Relaxed structures from a DFT study of Mg on Si's site in Si (Fd-3m)

They can include metastable forms and reference structures, such as a clean host or a free molecule. Learned potentials proposed many of the starting structures, and made any amorphous part.

A periodic cell (MgSi127, charge -2), relaxed in r2SCAN:
128
Lattice="10.8887 -10.8887 0 10.8887 0 10.8887 0 -10.8887 10.8887" pbc="T T T"
Si 7.474 -6.113 2.033
Si 4.782 -3.421 2.034
Si 10.126 -8.761 2.119
Si 2.133 -0.77 2.121
Si 11.601 -12.947 3.419
Si 8.836 -10.18 3.418
Si 6.13 -7.488 3.411
Si 3.405 -4.764 3.411
Si 10.217 -11.565 4.745
Si 12.928 -8.854 4.747
Si 7.475 -8.864 4.779
Si 4.763 -6.13 4.768
Si 10.223 -6.113 4.78
Si 2.029 -3.419 4.78
Si 7.49 -3.403 4.768
Si 4.779 -0.669 4.78
Si 11.575 -15.658 6.132
Si 8.857 -12.925 6.117
Si 14.295 -12.935 6.126
Si 6.125 -10.206 6.131
Si 11.571 -10.21 6.122
Si 3.403 -7.49 6.137
Si 8.846 -7.487 6.126
Si 6.126 -4.767 6.133
Si 10.209 -14.292 7.483
Si 7.489 -11.573 7.483
Si 12.932 -11.571 7.483
Si 4.772 -8.865 7.482
Si 10.21 -8.849 7.484
Si 15.654 -8.847 7.484
Si 2.028 -6.122 7.482
Si 7.488 -6.13 7.494
Si 12.935 -6.128 7.484
Si 4.764 -3.405 7.494
Si 10.224 -3.414 7.48
Si 7.48 -0.669 7.481
Si 11.595 -18.369 8.842
Si 11.573 -12.933 8.849
Si 3.413 -10.185 8.842
Si 8.848 -10.209 8.85
Si 14.294 -10.212 8.849
Si 11.569 -7.487 8.85
Si 8.854 -15.657 8.852
Si 14.292 -15.663 8.853
Si 6.123 -12.927 8.852
Si 17.022 -12.933 8.853
Si 6.118 -7.489 8.853
Si 8.847 -4.759 8.853
Si 2.101 -8.791 10.143
Si 10.148 -0.745 10.136
Si 10.21 -17.029 10.209
Si 7.487 -14.294 10.205
Si 12.931 -14.298 10.21
Si 4.752 -11.572 10.209
Si 10.21 -11.572 10.207
Si 15.659 -11.569 10.21
Si 7.483 -8.851 10.21
Si 12.934 -8.848 10.207
Si 18.391 -8.849 10.209
Si 4.771 -6.121 10.227
Si 10.211 -6.122 10.21
Si 15.656 -6.127 10.204
Si 7.48 -3.412 10.227
Si 12.933 -3.391 10.209
Si 14.296 -18.373 11.543
Si 19.733 -12.937 11.541
Mg 11.568 -21.106 11.609
Si 8.829 -18.357 11.596
Si 6.127 -15.656 11.572
Si 11.567 -15.661 11.572
Si 17.015 -15.656 11.565
Si 3.427 -12.955 11.598
Si 8.848 -12.933 11.573
Si 14.294 -12.933 11.57
Si 6.119 -10.214 11.572
Si 11.571 -10.21 11.572
Si 17.022 -10.207 11.572
Si 8.848 -7.488 11.569
Si 14.294 -7.487 11.573
Si 11.575 -4.759 11.572
Si 12.926 -17.032 12.925
Si 10.208 -14.296 12.932
Si 15.657 -14.294 12.93
Si 7.485 -11.573 12.932
Si 12.933 -11.573 12.932
Si 18.396 -11.563 12.923
Si 4.748 -8.855 12.924
Si 10.209 -8.848 12.932
Si 15.657 -8.847 12.931
Si 7.487 -6.125 12.93
Si 12.934 -6.124 12.931
Si 10.217 -3.386 12.923
Si 14.309 -21.127 14.309
Si 11.543 -18.361 14.31
Si 17.009 -18.384 14.283
Si 8.848 -15.657 14.299
Si 14.286 -15.66 14.284
Si 19.746 -15.647 14.283
Si 6.124 -12.933 14.299
Si 11.569 -12.933 14.296
Si 17.024 -12.923 14.283
Si 8.848 -10.212 14.295
Si 14.294 -10.208 14.295
Si 11.573 -7.488 14.295
Si 15.652 -17.017 15.646
Si 18.38 -14.29 15.646
Si 12.934 -14.295 15.652
Si 10.21 -11.571 15.657
Si 15.658 -11.572 15.651
Si 7.485 -8.847 15.652
Si 12.931 -8.85 15.657
Si 10.209 -6.124 15.652
Si 17.017 -21.103 17.021
Si 14.287 -18.383 17.007
Si 19.743 -18.382 17.017
Si 11.568 -15.654 17.02
Si 17.016 -15.654 17.01
Si 8.849 -12.932 17.025
Si 14.288 -12.926 17.017
Si 11.57 -10.21 17.024
Si 18.378 -17.016 18.372
Si 15.654 -14.292 18.372
Si 12.931 -11.57 18.389
Si 10.211 -8.85 18.388
Si 19.727 -21.124 19.728
Si 17.02 -18.381 19.74
Si 14.289 -15.651 19.74
Si 11.546 -12.945 19.727

A periodic cell (MgSi53, charge -1, net moment 1 μB), relaxed in r2SCAN:
54
Lattice="8.1665 -8.1665 0 8.1665 0 8.1665 0 -8.1665 8.1665" pbc="T T T"
Si 4.743 -3.426 2.018
Si 7.376 -6.049 2.162
Si 2.132 -0.8 2.172
Si 8.826 -10.251 3.407
Si 6.086 -7.505 3.409
Si 3.374 -4.789 3.387
Si 7.467 -8.868 4.745
Si 4.73 -6.161 4.75
Si 10.192 -6.143 4.752
Si 2.008 -3.433 4.756
Si 7.475 -3.416 4.753
Si 4.757 -0.688 4.759
Si 8.855 -12.955 6.106
Si 6.107 -10.23 6.116
Si 11.555 -10.236 6.109
Si 3.381 -7.479 6.104
Si 8.825 -7.505 6.112
Si 6.097 -4.786 6.105
Si 2.08 -6.091 7.408
Si 7.428 -0.749 7.417
Si 7.48 -11.599 7.461
Si 4.736 -8.857 7.458
Si 10.189 -8.872 7.463
Si 12.924 -6.159 7.464
Si 7.462 -6.143 7.467
Si 4.746 -3.426 7.483
Si 10.177 -3.414 7.46
Si 6.111 -12.955 8.828
Si 11.552 -12.951 8.791
Si 3.381 -10.225 8.825
Si 8.831 -10.235 8.835
Si 14.274 -10.225 8.785
Si 6.1 -7.508 8.834
Si 11.554 -7.513 8.831
Si 8.826 -4.781 8.834
Mg 8.838 -15.669 8.866
Si 10.198 -11.605 10.178
Si 7.468 -8.869 10.186
Si 12.929 -8.872 10.177
Si 10.185 -6.154 10.184
Si 4.736 -6.136 10.177
Si 7.459 -3.408 10.173
Si 14.278 -12.952 11.549
Si 11.549 -10.225 11.544
Si 11.579 -15.666 11.581
Si 8.832 -12.928 11.581
Si 6.105 -10.227 11.555
Si 8.827 -7.512 11.56
Si 12.913 -11.587 12.906
Si 10.191 -8.872 12.921
Si 7.467 -6.147 12.921
Si 14.28 -15.704 14.277
Si 11.556 -12.949 14.285
Si 8.796 -10.231 14.269

A periodic cell (MgSi127, charge -1, net moment 1 μB), relaxed in r2SCAN:
128
Lattice="10.8887 -10.8887 0 10.8887 0 10.8887 0 -10.8887 10.8887" pbc="T T T"
Si 7.489 -6.127 2.037
Si 4.763 -3.401 2.038
Si 10.111 -8.746 2.195
Si 2.15 -0.782 2.197
Si 11.567 -12.96 3.435
Si 8.816 -10.207 3.437
Si 6.125 -7.49 3.401
Si 3.398 -4.763 3.401
Si 10.206 -11.57 4.769
Si 7.467 -8.853 4.783
Si 12.934 -8.842 4.771
Si 4.76 -6.127 4.761
Si 10.215 -6.104 4.784
Si 2.036 -3.42 4.784
Si 7.489 -3.4 4.76
Si 4.784 -0.673 4.784
Si 11.576 -15.655 6.13
Si 8.847 -12.931 6.131
Si 14.293 -12.93 6.125
Si 6.122 -10.201 6.129
Si 11.569 -10.207 6.125
Si 3.398 -7.489 6.121
Si 8.846 -7.484 6.125
Si 6.124 -4.763 6.122
Si 10.208 -14.297 7.485
Si 7.48 -11.569 7.484
Si 12.931 -11.567 7.485
Si 4.772 -8.852 7.471
Si 10.209 -8.845 7.486
Si 15.662 -8.844 7.485
Si 2.036 -6.118 7.474
Si 7.486 -6.124 7.49
Si 12.933 -6.117 7.485
Si 4.765 -3.402 7.491
Si 10.214 -3.411 7.47
Si 7.478 -0.674 7.471
Si 11.599 -18.363 8.827
Si 14.29 -15.656 8.848
Si 11.569 -12.931 8.845
Si 17.018 -12.927 8.848
Si 3.417 -10.177 8.824
Si 8.845 -10.209 8.845
Si 14.294 -10.205 8.845
Si 6.121 -7.487 8.847
Si 11.572 -7.483 8.845
Si 8.849 -4.76 8.847
Si 8.851 -15.658 8.853
Si 6.12 -12.927 8.852
Si 2.115 -8.777 10.139
Si 10.138 -0.751 10.136
Si 10.224 -17.024 10.202
Si 7.484 -14.294 10.206
Si 12.93 -14.29 10.208
Si 4.754 -11.553 10.199
Si 10.208 -11.57 10.207
Si 15.653 -11.567 10.207
Si 18.388 -8.862 10.201
Si 7.487 -8.847 10.207
Si 12.932 -8.845 10.207
Si 4.778 -6.111 10.213
Si 10.21 -6.124 10.208
Si 15.657 -6.12 10.207
Si 7.472 -3.417 10.214
Si 12.916 -3.39 10.2
Si 14.311 -18.355 11.533
Si 19.717 -12.948 11.531
Mg 11.569 -21.098 11.587
Si 8.854 -18.38 11.565
Si 6.126 -15.652 11.574
Si 11.574 -15.658 11.57
Si 17.013 -15.652 11.554
Si 3.399 -12.924 11.563
Si 8.845 -12.932 11.57
Si 14.296 -12.933 11.571
Si 6.119 -10.204 11.568
Si 11.569 -10.208 11.569
Si 17.021 -10.212 11.569
Si 8.844 -7.482 11.571
Si 14.295 -7.483 11.57
Si 11.566 -4.756 11.569
Si 12.939 -17.023 12.919
Si 10.213 -14.292 12.924
Si 15.661 -14.297 12.927
Si 7.485 -11.564 12.924
Si 12.932 -11.57 12.929
Si 18.388 -11.575 12.919
Si 15.655 -8.851 12.923
Si 4.756 -8.837 12.919
Si 10.207 -8.845 12.929
Si 7.481 -6.117 12.927
Si 12.927 -6.122 12.923
Si 10.201 -3.39 12.917
Si 14.326 -21.091 14.326
Si 17.013 -18.376 14.287
Si 11.572 -18.341 14.327
Si 8.852 -15.652 14.289
Si 14.289 -15.654 14.286
Si 19.741 -15.648 14.286
Si 6.125 -12.925 14.29
Si 11.57 -12.933 14.292
Si 17.018 -12.925 14.285
Si 8.844 -10.207 14.292
Si 14.296 -10.209 14.291
Si 11.569 -7.482 14.291
Si 15.653 -17.012 15.649
Si 18.378 -14.288 15.648
Si 10.213 -11.564 15.648
Si 12.925 -8.852 15.648
Si 12.932 -14.294 15.653
Si 15.658 -11.569 15.654
Si 7.484 -8.845 15.654
Si 10.209 -6.12 15.654
Si 17.018 -21.101 17.018
Si 14.295 -18.372 17.02
Si 19.742 -18.378 17.017
Si 17.015 -15.65 17.011
Si 11.566 -15.649 17.018
Si 8.85 -12.926 17.009
Si 14.288 -12.924 17.016
Si 11.57 -10.209 17.021
Si 18.376 -17.013 18.372
Si 15.653 -14.289 18.372
Si 12.93 -11.567 18.386
Si 10.211 -8.849 18.385
Si 19.723 -21.127 19.712
Si 17.022 -18.376 19.743
Si 14.29 -15.645 19.742
Si 11.539 -12.944 19.711

A periodic cell (MgSi53, charge +1, net moment 1 μB), relaxed in HSE06:
54
Lattice="8.1665 -8.1665 0 8.1665 0 8.1665 0 -8.1665 8.1665" pbc="T T T"
Si 4.766 -3.4 2.068
Si 7.278 -5.927 2.27
Si 2.24 -0.886 2.27
Si 8.809 -10.254 3.428
Si 6.077 -7.521 3.429
Si 3.388 -4.778 3.389
Si 7.489 -8.843 4.771
Si 4.744 -6.117 4.774
Si 10.209 -6.124 4.769
Si 2.049 -3.425 4.775
Si 7.479 -3.381 4.771
Si 4.782 -0.686 4.77
Si 8.863 -12.94 6.119
Si 6.122 -10.211 6.119
Si 11.571 -10.208 6.115
Si 3.395 -7.466 6.117
Si 8.849 -7.484 6.121
Si 6.125 -4.761 6.115
Si 2.094 -6.077 7.446
Si 7.381 -0.781 7.402
Si 7.515 -11.555 7.46
Si 4.779 -8.818 7.46
Si 10.212 -8.845 7.467
Si 7.488 -6.121 7.467
Si 12.917 -6.14 7.467
Si 4.76 -3.406 7.474
Si 10.194 -3.415 7.467
Si 6.122 -12.917 8.777
Si 11.577 -12.922 8.807
Si 3.416 -10.21 8.777
Si 8.854 -10.198 8.837
Si 14.267 -10.232 8.826
Si 6.135 -7.478 8.837
Si 11.563 -7.489 8.838
Si 8.843 -4.769 8.838
Mg 8.829 -15.669 8.928
Si 10.229 -11.556 10.171
Si 12.92 -8.856 10.18
Si 7.501 -8.831 10.185
Si 4.776 -6.105 10.171
Si 10.201 -6.131 10.186
Si 7.475 -3.413 10.18
Si 11.614 -15.609 11.581
Si 8.893 -12.887 11.58
Si 14.293 -12.932 11.564
Si 6.147 -10.185 11.552
Si 11.569 -10.206 11.563
Si 8.85 -7.482 11.563
Si 12.935 -11.565 12.912
Si 10.218 -8.833 12.916
Si 7.498 -6.118 12.917
Si 14.297 -15.641 14.272
Si 11.577 -12.922 14.281
Si 8.863 -10.199 14.273

A periodic cell (MgSi53, charge -1, net moment 1 μB), relaxed in HSE06:
54
Lattice="8.1665 -8.1665 0 8.1665 0 8.1665 0 -8.1665 8.1665" pbc="T T T"
Si 4.772 -3.394 2.042
Si 7.37 -5.987 2.213
Si 2.176 -0.795 2.211
Si 8.85 -10.236 3.439
Si 6.097 -7.482 3.438
Si 3.405 -4.761 3.411
Si 7.495 -8.838 4.763
Si 4.751 -6.131 4.783
Si 10.22 -6.113 4.764
Si 2.035 -3.416 4.784
Si 7.507 -3.374 4.784
Si 4.791 -0.659 4.782
Si 8.881 -12.936 6.134
Si 6.131 -10.201 6.131
Si 11.583 -10.207 6.126
Si 3.398 -7.451 6.134
Si 8.857 -7.476 6.128
Si 6.125 -4.75 6.127
Si 7.507 -11.568 7.475
Si 4.765 -8.826 7.475
Si 10.22 -8.841 7.48
Si 2.071 -6.096 7.462
Si 7.492 -6.113 7.481
Si 12.949 -6.126 7.475
Si 4.77 -3.396 7.502
Si 10.206 -3.383 7.476
Si 7.468 -0.696 7.455
Si 6.132 -12.919 8.84
Si 11.573 -12.927 8.805
Si 3.414 -10.199 8.841
Si 14.302 -10.197 8.803
Si 6.131 -7.477 8.85
Si 11.58 -7.476 8.849
Si 8.856 -4.752 8.849
Si 8.856 -10.202 8.85
Mg 8.848 -15.65 8.973
Si 10.226 -11.571 10.19
Si 7.497 -8.836 10.204
Si 12.953 -8.843 10.188
Si 4.761 -6.108 10.19
Si 10.214 -6.118 10.204
Si 7.489 -3.38 10.188
Si 11.616 -15.638 11.605
Si 8.863 -12.882 11.606
Si 14.305 -12.924 11.56
Si 6.139 -10.194 11.578
Si 11.576 -10.193 11.56
Si 8.855 -7.478 11.578
Si 12.941 -11.558 12.916
Si 10.219 -8.839 12.936
Si 7.493 -6.114 12.936
Si 14.31 -15.669 14.296
Si 11.583 -12.916 14.299
Si 8.831 -10.187 14.297

A periodic cell (MgSi53, charge -2), relaxed in HSE06:
54
Lattice="8.1665 -8.1665 0 8.1665 0 8.1665 0 -8.1665 8.1665" pbc="T T T"
Si 4.765 -3.404 2.015
Si 7.402 -6.03 2.111
Si 2.138 -0.771 2.11
Si 8.874 -10.217 3.41
Si 6.115 -7.455 3.407
Si 3.405 -4.758 3.417
Si 7.494 -8.837 4.731
Si 10.204 -6.129 4.734
Si 4.752 -6.152 4.77
Si 2.013 -3.412 4.773
Si 7.513 -3.392 4.772
Si 4.774 -0.653 4.768
Si 8.879 -12.937 6.132
Si 6.133 -10.201 6.109
Si 11.579 -10.216 6.119
Si 3.396 -7.454 6.132
Si 8.848 -7.484 6.121
Si 6.113 -4.755 6.12
Si 2.063 -6.104 7.446
Si 7.458 -0.706 7.432
Si 7.485 -11.58 7.468
Si 10.213 -8.851 7.477
Si 4.754 -8.848 7.467
Si 7.482 -6.119 7.477
Si 12.943 -6.122 7.468
Si 4.761 -3.403 7.506
Si 10.212 -3.389 7.468
Si 11.558 -12.942 8.799
Si 8.844 -10.216 8.845
Si 14.302 -10.197 8.796
Si 6.117 -7.489 8.845
Si 11.576 -7.48 8.844
Si 8.851 -4.755 8.844
Mg 8.841 -15.661 8.939
Si 6.11 -12.915 8.859
Si 3.423 -10.224 8.858
Si 10.209 -11.591 10.192
Si 7.483 -8.85 10.207
Si 12.958 -8.842 10.188
Si 4.741 -6.125 10.191
Si 10.211 -6.12 10.207
Si 7.49 -3.375 10.189
Si 14.3 -12.933 11.546
Si 11.567 -10.199 11.546
Si 11.582 -15.676 11.577
Si 8.824 -12.915 11.581
Si 6.12 -10.213 11.582
Si 8.847 -7.485 11.579
Si 12.933 -11.567 12.904
Si 10.216 -8.85 12.936
Si 7.482 -6.117 12.936
Si 14.295 -15.679 14.292
Si 11.567 -12.933 14.276
Si 8.82 -10.203 14.293

A periodic cell (MgSi53, charge +2), relaxed in HSE06:
54
Lattice="8.1665 -8.1665 0 8.1665 0 8.1665 0 -8.1665 8.1665" pbc="T T T"
Si 4.766 -3.399 2.079
Si 7.243 -5.891 2.294
Si 2.277 -0.92 2.292
Si 8.792 -10.247 3.422
Si 6.083 -7.538 3.425
Si 3.387 -4.78 3.388
Si 7.491 -8.842 4.782
Si 4.748 -6.109 4.77
Si 10.208 -6.125 4.781
Si 2.059 -3.421 4.772
Si 7.464 -3.385 4.766
Si 4.776 -0.7 4.764
Si 8.843 -12.933 6.117
Si 6.121 -10.213 6.119
Si 11.567 -10.205 6.12
Si 3.403 -7.484 6.115
Si 8.849 -7.484 6.127
Si 6.128 -4.765 6.12
Si 2.136 -6.036 7.417
Si 7.322 -0.84 7.354
Si 7.513 -11.545 7.466
Si 4.79 -8.819 7.465
Si 10.211 -8.844 7.468
Si 7.489 -6.121 7.468
Si 12.907 -6.138 7.474
Si 4.758 -3.408 7.467
Si 10.195 -3.425 7.474
Si 6.11 -12.904 8.772
Si 11.584 -12.916 8.833
Si 3.429 -10.221 8.771
Si 8.854 -10.192 8.838
Si 6.141 -7.478 8.837
Si 11.556 -7.488 8.839
Si 8.844 -4.775 8.839
Mg 8.824 -15.669 8.889
Si 14.258 -10.241 8.853
Si 10.229 -11.54 10.172
Si 12.905 -8.854 10.182
Si 7.504 -8.829 10.184
Si 4.792 -6.105 10.172
Si 10.201 -6.131 10.187
Si 7.478 -3.428 10.182
Si 6.15 -10.181 11.547
Si 11.608 -15.589 11.574
Si 8.914 -12.893 11.573
Si 14.293 -12.93 11.573
Si 11.57 -10.207 11.573
Si 8.851 -7.482 11.558
Si 12.935 -11.565 12.917
Si 10.216 -8.827 12.908
Si 7.503 -6.12 12.909
Si 14.291 -15.619 14.268
Si 11.579 -12.921 14.282
Si 8.887 -10.204 14.271

A periodic cell (MgSi53, net moment 2 μB), relaxed in HSE06:
54
Lattice="8.1665 -8.1665 0 8.1665 0 8.1665 0 -8.1665 8.1665" pbc="T T T"
Si 4.765 -3.401 2.039
Si 7.324 -5.971 2.205
Si 2.197 -0.842 2.206
Si 8.824 -10.244 3.425
Si 6.088 -7.507 3.425
Si 3.398 -4.768 3.398
Si 7.488 -8.844 4.76
Si 4.75 -6.129 4.765
Si 10.209 -6.123 4.759
Si 2.038 -3.417 4.766
Si 7.489 -3.388 4.764
Si 4.776 -0.676 4.763
Si 8.867 -12.935 6.123
Si 6.124 -10.21 6.119
Si 11.571 -10.209 6.115
Si 3.4 -7.464 6.122
Si 8.849 -7.484 6.121
Si 6.123 -4.762 6.115
Si 2.102 -6.068 7.439
Si 7.397 -0.765 7.418
Si 7.502 -11.564 7.465
Si 4.769 -8.83 7.465
Si 10.212 -8.847 7.469
Si 7.486 -6.121 7.469
Si 12.926 -6.133 7.469
Si 4.762 -3.404 7.474
Si 10.2 -3.406 7.469
Si 6.108 -12.908 8.812
Si 11.58 -12.919 8.812
Si 3.426 -10.223 8.812
Si 8.849 -10.202 8.84
Si 14.271 -10.228 8.826
Si 6.131 -7.484 8.84
Si 11.565 -7.485 8.84
Si 8.848 -4.767 8.84
Mg 8.842 -15.658 8.93
Si 10.222 -11.563 10.178
Si 12.926 -8.852 10.183
Si 7.493 -8.84 10.194
Si 4.769 -6.112 10.177
Si 10.207 -6.125 10.195
Si 7.48 -3.406 10.183
Si 11.603 -15.625 11.582
Si 8.875 -12.897 11.581
Si 14.296 -12.934 11.563
Si 6.133 -10.199 11.562
Si 11.566 -10.202 11.563
Si 8.849 -7.484 11.566
Si 12.933 -11.566 12.91
Si 10.214 -8.836 12.924
Si 7.495 -6.121 12.924
Si 14.295 -15.653 14.282
Si 11.575 -12.924 14.284
Si 8.848 -10.202 14.283

A periodic cell (MgSi53, charge +1, net moment 1 μB), relaxed in DD-RSH-CAM:
54
Lattice="8.1665 -8.1665 0 8.1665 0 8.1665 0 -8.1665 8.1665" pbc="T T T"
Si 4.766 -3.399 2.065
Si 7.28 -5.928 2.268
Si 2.239 -0.884 2.267
Si 8.809 -10.253 3.426
Si 6.078 -7.522 3.427
Si 3.389 -4.778 3.389
Si 7.489 -8.843 4.77
Si 4.743 -6.119 4.774
Si 10.209 -6.124 4.769
Si 2.048 -3.425 4.775
Si 7.48 -3.38 4.771
Si 4.783 -0.685 4.77
Si 8.863 -12.942 6.12
Si 6.122 -10.21 6.119
Si 11.571 -10.208 6.114
Si 3.394 -7.466 6.118
Si 8.849 -7.484 6.12
Si 6.124 -4.761 6.114
Si 7.387 -0.776 7.406
Si 7.515 -11.555 7.461
Si 4.779 -8.818 7.46
Si 10.212 -8.845 7.467
Si 2.089 -6.082 7.451
Si 7.488 -6.12 7.467
Si 12.918 -6.14 7.466
Si 4.759 -3.407 7.475
Si 10.193 -3.414 7.467
Si 6.122 -12.917 8.777
Si 11.575 -12.925 8.806
Si 3.416 -10.21 8.776
Si 8.854 -10.198 8.837
Si 14.269 -10.229 8.824
Si 6.135 -7.478 8.837
Si 11.563 -7.489 8.838
Si 8.843 -4.769 8.838
Mg 8.827 -15.671 8.939
Si 10.229 -11.556 10.17
Si 12.92 -8.857 10.179
Si 7.501 -8.832 10.185
Si 4.776 -6.105 10.171
Si 10.201 -6.131 10.186
Si 7.474 -3.412 10.179
Si 11.613 -15.609 11.58
Si 8.893 -12.888 11.579
Si 14.293 -12.931 11.564
Si 6.146 -10.186 11.552
Si 11.569 -10.206 11.564
Si 8.85 -7.482 11.563
Si 12.934 -11.565 12.913
Si 10.217 -8.833 12.916
Si 7.498 -6.118 12.917
Si 14.298 -15.642 14.272
Si 11.577 -12.923 14.281
Si 8.862 -10.198 14.274

A periodic cell (MgSi53, charge -1, net moment 1 μB), relaxed in DD-RSH-CAM:
54
Lattice="8.1665 -8.1665 0 8.1665 0 8.1665 0 -8.1665 8.1665" pbc="T T T"
Si 4.772 -3.394 2.04
Si 7.368 -5.985 2.212
Si 2.179 -0.797 2.21
Si 8.85 -10.236 3.438
Si 6.097 -7.482 3.437
Si 3.405 -4.761 3.412
Si 7.496 -8.837 4.762
Si 4.751 -6.132 4.783
Si 10.22 -6.113 4.764
Si 2.034 -3.417 4.784
Si 7.508 -3.373 4.784
Si 4.791 -0.658 4.782
Si 8.881 -12.938 6.136
Si 6.132 -10.201 6.131
Si 11.583 -10.208 6.126
Si 3.396 -7.45 6.136
Si 8.857 -7.476 6.129
Si 6.124 -4.75 6.126
Si 7.508 -11.567 7.474
Si 4.765 -8.825 7.474
Si 10.221 -8.841 7.48
Si 2.065 -6.103 7.466
Si 7.492 -6.112 7.48
Si 12.949 -6.127 7.474
Si 4.77 -3.396 7.503
Si 10.206 -3.383 7.475
Si 7.474 -0.69 7.459
Si 6.131 -12.918 8.837
Si 11.571 -12.929 8.802
Si 3.415 -10.2 8.838
Si 14.304 -10.194 8.8
Si 11.58 -7.476 8.849
Si 8.856 -4.752 8.849
Si 8.857 -10.202 8.85
Si 6.131 -7.477 8.85
Mg 8.848 -15.65 8.986
Si 10.227 -11.571 10.189
Si 7.497 -8.836 10.204
Si 12.954 -8.844 10.186
Si 4.761 -6.107 10.189
Si 10.214 -6.118 10.204
Si 7.488 -3.379 10.187
Si 11.615 -15.637 11.604
Si 8.864 -12.883 11.606
Si 14.305 -12.924 11.559
Si 6.138 -10.195 11.578
Si 11.576 -10.193 11.56
Si 8.855 -7.478 11.579
Si 12.941 -11.558 12.915
Si 10.22 -8.839 12.936
Si 7.493 -6.114 12.936
Si 14.312 -15.67 14.297
Si 11.583 -12.916 14.298
Si 8.83 -10.186 14.298

A periodic cell (MgSi53, charge -2), relaxed in DD-RSH-CAM:
54
Lattice="8.1665 -8.1665 0 8.1665 0 8.1665 0 -8.1665 8.1665" pbc="T T T"
Si 4.765 -3.404 2.015
Si 7.402 -6.03 2.111
Si 2.138 -0.771 2.11
Si 8.874 -10.217 3.41
Si 6.115 -7.455 3.407
Si 3.405 -4.758 3.417
Si 7.494 -8.837 4.731
Si 10.204 -6.129 4.734
Si 4.752 -6.152 4.77
Si 2.013 -3.412 4.773
Si 7.513 -3.392 4.772
Si 4.774 -0.653 4.768
Si 8.879 -12.937 6.132
Si 6.133 -10.201 6.109
Si 11.579 -10.216 6.119
Si 3.396 -7.454 6.132
Si 8.848 -7.484 6.121
Si 6.113 -4.755 6.12
Si 2.063 -6.104 7.446
Si 7.458 -0.706 7.432
Si 7.485 -11.58 7.468
Si 10.213 -8.851 7.477
Si 4.754 -8.848 7.467
Si 7.482 -6.119 7.477
Si 12.943 -6.122 7.468
Si 4.761 -3.403 7.506
Si 10.212 -3.389 7.468
Si 11.558 -12.942 8.799
Si 8.844 -10.216 8.845
Si 14.302 -10.197 8.796
Si 6.117 -7.489 8.845
Si 11.576 -7.48 8.844
Si 8.851 -4.755 8.844
Mg 8.841 -15.661 8.939
Si 6.11 -12.915 8.859
Si 3.423 -10.224 8.858
Si 10.209 -11.591 10.192
Si 7.483 -8.85 10.207
Si 12.958 -8.842 10.188
Si 4.741 -6.125 10.191
Si 10.211 -6.12 10.207
Si 7.49 -3.375 10.189
Si 14.3 -12.933 11.546
Si 11.567 -10.199 11.546
Si 11.582 -15.676 11.577
Si 8.824 -12.915 11.581
Si 6.12 -10.213 11.582
Si 8.847 -7.485 11.579
Si 12.933 -11.567 12.904
Si 10.216 -8.85 12.936
Si 7.482 -6.117 12.936
Si 14.295 -15.679 14.292
Si 11.567 -12.933 14.276
Si 8.82 -10.203 14.293

A periodic cell (MgSi53, charge +2), relaxed in DD-RSH-CAM:
54
Lattice="8.1665 -8.1665 0 8.1665 0 8.1665 0 -8.1665 8.1665" pbc="T T T"
Si 4.766 -3.399 2.077
Si 7.248 -5.895 2.29
Si 2.273 -0.915 2.288
Si 8.793 -10.247 3.421
Si 6.084 -7.538 3.423
Si 3.387 -4.78 3.388
Si 7.491 -8.842 4.781
Si 4.748 -6.11 4.77
Si 10.207 -6.126 4.78
Si 2.057 -3.422 4.772
Si 7.466 -3.385 4.766
Si 4.777 -0.697 4.764
Si 8.843 -12.935 6.119
Si 6.121 -10.212 6.119
Si 11.567 -10.205 6.119
Si 3.402 -7.484 6.117
Si 8.849 -7.483 6.126
Si 6.128 -4.765 6.119
Si 2.132 -6.04 7.421
Si 7.325 -0.837 7.357
Si 7.513 -11.545 7.467
Si 4.79 -8.819 7.465
Si 10.211 -8.844 7.468
Si 7.489 -6.121 7.468
Si 12.908 -6.139 7.474
Si 4.758 -3.408 7.468
Si 10.195 -3.425 7.474
Si 6.111 -12.905 8.772
Si 11.582 -12.917 8.832
Si 3.429 -10.22 8.771
Si 8.855 -10.192 8.837
Si 6.141 -7.478 8.837
Si 11.556 -7.489 8.838
Si 8.844 -4.775 8.838
Mg 8.822 -15.671 8.897
Si 14.26 -10.24 8.853
Si 10.229 -11.54 10.172
Si 12.905 -8.854 10.182
Si 7.503 -8.829 10.184
Si 4.792 -6.105 10.172
Si 10.201 -6.131 10.187
Si 7.478 -3.428 10.182
Si 6.15 -10.181 11.547
Si 11.607 -15.588 11.573
Si 8.914 -12.893 11.572
Si 14.292 -12.93 11.574
Si 11.571 -10.207 11.574
Si 8.851 -7.482 11.558
Si 12.935 -11.566 12.918
Si 10.217 -8.827 12.908
Si 7.503 -6.12 12.909
Si 14.292 -15.619 14.269
Si 11.579 -12.921 14.283
Si 8.888 -10.203 14.271

A periodic cell (MgSi53), relaxed in DD-RSH-CAM:
54
Lattice="8.1665 -8.1665 0 8.1665 0 8.1665 0 -8.1665 8.1665" pbc="T T T"
Si 4.764 -3.402 2.034
Si 7.326 -5.968 2.207
Si 2.198 -0.839 2.207
Si 8.826 -10.243 3.42
Si 6.09 -7.506 3.419
Si 3.398 -4.769 3.397
Si 7.489 -8.844 4.756
Si 4.747 -6.133 4.768
Si 10.209 -6.124 4.757
Si 2.034 -3.422 4.771
Si 7.493 -3.384 4.768
Si 4.78 -0.673 4.765
Si 8.865 -12.942 6.126
Si 6.125 -10.208 6.117
Si 11.571 -10.209 6.111
Si 3.394 -7.465 6.125
Si 8.848 -7.484 6.117
Si 6.123 -4.761 6.111
Si 2.088 -6.082 7.447
Si 7.413 -0.75 7.424
Si 7.502 -11.565 7.465
Si 4.769 -8.83 7.463
Si 10.211 -8.847 7.468
Si 7.486 -6.12 7.468
Si 12.927 -6.133 7.468
Si 4.761 -3.405 7.475
Si 10.201 -3.405 7.468
Si 6.11 -12.91 8.811
Si 11.574 -12.926 8.807
Si 3.424 -10.221 8.811
Si 8.85 -10.204 8.839
Si 14.278 -10.221 8.816
Si 6.13 -7.483 8.838
Si 11.565 -7.485 8.839
Si 8.847 -4.766 8.839
Mg 8.838 -15.66 8.966
Si 10.224 -11.565 10.178
Si 12.929 -8.853 10.18
Si 7.493 -8.841 10.194
Si 4.768 -6.11 10.177
Si 10.204 -6.127 10.196
Si 7.478 -3.403 10.181
Si 11.605 -15.625 11.58
Si 8.875 -12.894 11.581
Si 14.296 -12.932 11.56
Si 6.133 -10.2 11.56
Si 11.569 -10.203 11.56
Si 8.848 -7.485 11.569
Si 12.934 -11.566 12.912
Si 10.215 -8.839 12.923
Si 7.492 -6.12 12.924
Si 14.299 -15.654 14.284
Si 11.574 -12.926 14.281
Si 8.849 -10.197 14.285
